Relaxed structures: ZnIn2GeN4

Films of ZnIn2GeN4 with (100) faces were cut to different thicknesses. Each has the bulk's composition, and bare surfaces. Indices refer to the conventional cell of the ordered crystal (I-42m). The in-plane lattice was held at the bulk's, and all atoms relaxed.

The (100) surface of ZnIn2GeN4 (I-42m), 4.8 Å film, relaxed in r2SCAN:
16
Lattice="9.3961 0 0 0 4.7741 0 0 0 17.6024" pbc="T T F"
N 8.019 1.689 6.62
N 1.377 3.085 6.62
In 7.267 0.054 7.564
Ge 0 2.387 7.562
In 2.129 4.72 7.564
Zn 4.698 2.387 7.913
N 5.715 1.039 8.727
N 3.681 3.735 8.727
N 1.017 1.348 8.875
N 8.379 3.426 8.875
Zn 0 0 9.69
Ge 4.698 0 10.04
In 2.569 2.333 10.039
In 6.827 2.441 10.039
N 3.321 0.698 10.983
N 6.075 4.076 10.983

The (100) surface of ZnIn2GeN4 (I-42m), 4.8 Å film, relaxed in PBEsol:
16
Lattice="9.3952 0 0 0 4.7608 0 0 0 17.6024" pbc="T T F"
N 8.007 1.688 6.619
N 1.388 3.073 6.619
In 7.268 0.046 7.571
Ge 0 2.38 7.568
In 2.127 4.714 7.571
Zn 4.698 2.38 7.914
N 5.716 1.032 8.717
N 3.68 3.729 8.717
N 1.018 1.349 8.885
N 8.377 3.412 8.885
Zn 0 0 9.689
Ge 4.698 0 10.034
In 2.571 2.334 10.031
In 6.825 2.427 10.031
N 3.309 0.692 10.984
N 6.086 4.069 10.984

The (100) surface of ZnIn2GeN4 (I-42m), 7.1 Å film, relaxed in r2SCAN:
24
Lattice="9.3961 0 0 0 4.7741 0 0 0 19.983" pbc="T T F"
N 7.95 1.789 6.55
N 1.446 2.985 6.55
In 7.364 0.083 7.448
In 2.032 4.691 7.448
Ge 0 2.387 7.491
Zn 4.698 2.387 8.192
N 0.973 1.213 8.731
N 8.423 3.561 8.731
N 5.797 1.015 8.858
N 3.599 3.759 8.858
Zn 0 0 9.991
Ge 4.698 0 9.991
In 2.198 2.387 9.991
In 7.198 2.387 9.991
N 3.599 1.015 11.125
N 5.797 3.759 11.125
N 8.423 1.213 11.252
N 0.973 3.561 11.252
Zn 4.698 2.387 11.791
In 2.032 0.083 12.535
Ge 0 2.387 12.492
In 7.364 4.691 12.535
N 1.446 1.789 13.433
N 7.95 2.985 13.433

The (100) surface of ZnIn2GeN4 (I-42m), 7.1 Å film, relaxed in PBEsol:
24
Lattice="9.3952 0 0 0 4.7608 0 0 0 19.983" pbc="T T F"
N 7.942 1.789 6.549
N 1.453 2.972 6.549
In 7.361 0.084 7.458
Ge 0 2.38 7.5
In 2.034 4.677 7.458
Zn 4.698 2.38 8.199
N 0.973 1.207 8.741
N 8.423 3.554 8.741
N 5.8 1.012 8.85
N 3.595 3.748 8.85
Zn 0 0 9.991
Ge 4.698 0 9.991
In 2.205 2.38 9.991
In 7.19 2.38 9.991
N 3.595 1.012 11.133
N 5.8 3.748 11.133
N 8.423 1.207 11.241
N 0.973 3.554 11.241
Zn 4.698 2.38 11.784
In 2.034 0.084 12.525
Ge 0 2.38 12.483
In 7.361 4.677 12.525
N 1.453 1.789 13.434
N 7.942 2.972 13.434

The (100) surface of ZnIn2GeN4 (I-42m), 9.5 Å film, relaxed in r2SCAN:
32
Lattice="9.3961 0 0 0 4.7741 0 0 0 22.3635" pbc="T T F"
N 7.921 1.832 6.642
N 1.476 2.942 6.642
In 7.374 0.065 7.465
In 2.022 4.709 7.465
Ge 0 2.387 7.564
Zn 4.698 2.387 8.178
N 5.787 0.99 8.814
N 0.938 1.187 8.794
N 8.458 3.587 8.794
N 3.609 3.784 8.814
In 2.255 2.4 9.918
In 7.141 2.374 9.918
Ge 4.698 0 9.988
Zn 0 0 10.111
N 3.628 1.125 11.024
N 5.768 3.649 11.024
N 8.326 1.262 11.339
N 1.07 3.512 11.339
Zn 4.698 2.387 12.252
In 2.443 0.013 12.446
Ge 0 2.387 12.376
In 6.953 4.761 12.446
N 1.089 1.397 13.55
N 8.308 3.377 13.55
N 5.636 1.2 13.57
N 3.76 3.574 13.57
Zn 0 0 14.186
Ge 4.698 0 14.8
In 2.676 2.322 14.898
In 6.72 2.452 14.898
N 3.223 0.555 15.722
N 6.174 4.219 15.722

The (100) surface of ZnIn2GeN4 (I-42m), 9.5 Å film, relaxed in PBEsol:
32
Lattice="9.3952 0 0 0 4.7608 0 0 0 22.3635" pbc="T T F"
N 7.91 1.835 6.645
N 1.485 2.926 6.645
In 7.37 0.066 7.478
In 2.025 4.695 7.478
Ge 0 2.38 7.576
Zn 4.698 2.38 8.186
N 5.787 0.987 8.811
N 0.937 1.179 8.807
N 8.459 3.582 8.807
N 3.608 3.774 8.811
In 2.26 2.394 9.917
In 7.136 2.367 9.917
Ge 4.698 0 9.996
Zn 0 0 10.117
N 3.625 1.129 11.034
N 5.77 3.632 11.034
N 8.323 1.251 11.329
N 1.072 3.509 11.329
Zn 4.698 2.38 12.246
In 2.438 0.014 12.446
Ge 0 2.38 12.368
In 6.957 4.747 12.446
N 5.634 1.202 13.557
N 1.09 1.394 13.552
N 8.305 3.367 13.552
N 3.761 3.559 13.557
Zn 0 0 14.177
Ge 4.698 0 14.788
In 2.673 2.314 14.885
In 6.723 2.446 14.885
N 3.212 0.545 15.718
N 6.183 4.215 15.718

The (100) surface of ZnIn2GeN4 (I-42m), 11.9 Å film, relaxed in r2SCAN:
40
Lattice="9.3961 0 0 0 4.7741 0 0 0 24.7441" pbc="T T F"
N 7.921 1.835 6.627
N 1.476 2.939 6.627
In 7.37 0.074 7.455
In 2.026 4.7 7.455
Ge 0 2.387 7.553
Zn 4.698 2.387 8.195
N 5.786 0.983 8.824
N 0.947 1.182 8.775
N 8.449 3.593 8.775
N 3.61 3.791 8.824
In 2.27 2.379 9.908
In 7.126 2.395 9.908
Ge 4.698 0 10.01
Zn 0 0 10.091
N 3.659 1.142 11.064
N 5.737 3.632 11.064
N 8.332 1.292 11.289
N 1.064 3.482 11.289
In 2.377 0 12.372
In 7.019 0 12.372
Ge 0 2.387 12.372
Zn 4.698 2.387 12.372
N 1.064 1.292 13.456
N 8.332 3.482 13.456
N 5.737 1.142 13.68
N 3.659 3.632 13.68
Zn 0 0 14.653
Ge 4.698 0 14.734
In 2.27 2.395 14.836
In 7.126 2.379 14.836
N 3.61 0.983 15.92
N 5.786 3.791 15.92
N 8.449 1.182 15.969
N 0.947 3.593 15.969
Zn 4.698 2.387 16.549
Ge 0 2.387 17.191
In 2.026 0.074 17.289
In 7.37 4.7 17.289
N 1.476 1.835 18.117
N 7.921 2.939 18.117

The (100) surface of ZnIn2GeN4 (I-42m), 11.9 Å film, relaxed in PBEsol:
40
Lattice="9.3952 0 0 0 4.7608 0 0 0 24.7441" pbc="T T F"
N 7.909 1.839 6.635
N 1.486 2.922 6.635
In 7.366 0.075 7.471
In 2.029 4.686 7.471
Ge 0 2.38 7.568
Zn 4.698 2.38 8.207
N 5.787 0.98 8.825
N 0.945 1.173 8.792
N 8.45 3.588 8.792
N 3.608 3.781 8.825
In 2.273 2.372 9.911
In 7.122 2.389 9.911
Ge 4.698 0 10.02
Zn 0 0 10.101
N 3.659 1.148 11.076
N 5.737 3.613 11.076
N 8.33 1.283 11.284
N 1.065 3.478 11.284
In 2.376 0 12.372
In 7.019 0 12.372
Ge 0 2.38 12.372
Zn 4.698 2.38 12.372
N 1.065 1.283 13.46
N 8.33 3.478 13.46
N 5.737 1.148 13.668
N 3.659 3.613 13.668
Zn 0 0 14.643
Ge 4.698 0 14.724
In 2.273 2.389 14.833
In 7.122 2.372 14.833
N 3.608 0.98 15.919
N 5.787 3.781 15.919
N 8.45 1.173 15.952
N 0.945 3.588 15.952
Zn 4.698 2.38 16.537
Ge 0 2.38 17.176
In 2.029 0.075 17.273
In 7.366 4.686 17.273
N 1.486 1.839 18.109
N 7.909 2.922 18.109
